EuSnO2Cl2 (P4mm)

This crystal was built from EuHfO2Cl2 (P4mm; itself made from DyOCl by substitution) by replacing Hf by Sn.

Method
Structure relaxed by PBEsol in the program VASP. Also run on that structure: r2SCAN (VASP). Relaxed separately: the machine-learned potential MACE-MPA-0.

Computing times, on virtual CPUs of a shared server
Method | k-points | One run
PBEsol (VASP) | 10×10×5 | 2.7 min on 8 CPUs
r2SCAN (VASP) | 10×10×5 | 11 min on 4 CPUs
MACE-MPA-0 | n/a | under 1 s on 1 CPU
One run is the wall time to compute the 6-atom cell from scratch, at fixed geometry with those k-points, plus any analysis of its bands, orbitals and charges, which differs between methods.

A machine-learned potential finds that this structure, once disturbed, distorts and gains at least 139 meV per atom. The density of states is a broadened average over interpolated bands, and can be 20% or more from the value at the Fermi level itself. The orbitals' densities at the program's own Fermi level add up to more than the PBEsol density of states. Two such values in three are over 10% too low, and some by half. PBEsol often misses the gap of magnetic compounds like this one. PBEsol: Without U the 4f levels lie too near the Fermi level. r2SCAN: Without U the 4f levels lie too near the Fermi level. The spins were started parallel, and another order may lie lower.

Structure
data_EuSnO2Cl2
_symmetry_space_group_name_H-M 'P4mm'
_symmetry_Int_Tables_number 99
_cell_length_a 3.793
_cell_length_b 3.793
_cell_length_c 7.136
_cell_angle_alpha 90
_cell_angle_beta 90
_cell_angle_gamma 90
loop_
_atom_site_label
_atom_site_fract_x
_atom_site_fract_y
_atom_site_fract_z
O1 0 0.5 0.0092
Cl1 0 0 0.656
Cl2 0.5 0.5 0.366
Eu1 0.5 0.5 0.8127
Sn1 0 0 0.1469

Stability
At 0 K, MACE-MPA-0 finds it unstable against strain.

Properties
Method | Formation energy (eV/atom) | Spin moment per atom (μB) | Volume per atom (Å³) | Density of states at E_F (states/eV per atom)
PBEsol | −1.981 | 1.06 | 17.11 | 1.03
MACE-MPA-0 | −1.939 | n/a | 18.12 | n/a
r2SCAN | n/a | 1.05 | n/a | 0.60

It has no band gap in PBEsol, and the states at the Fermi level are mainly Eu f.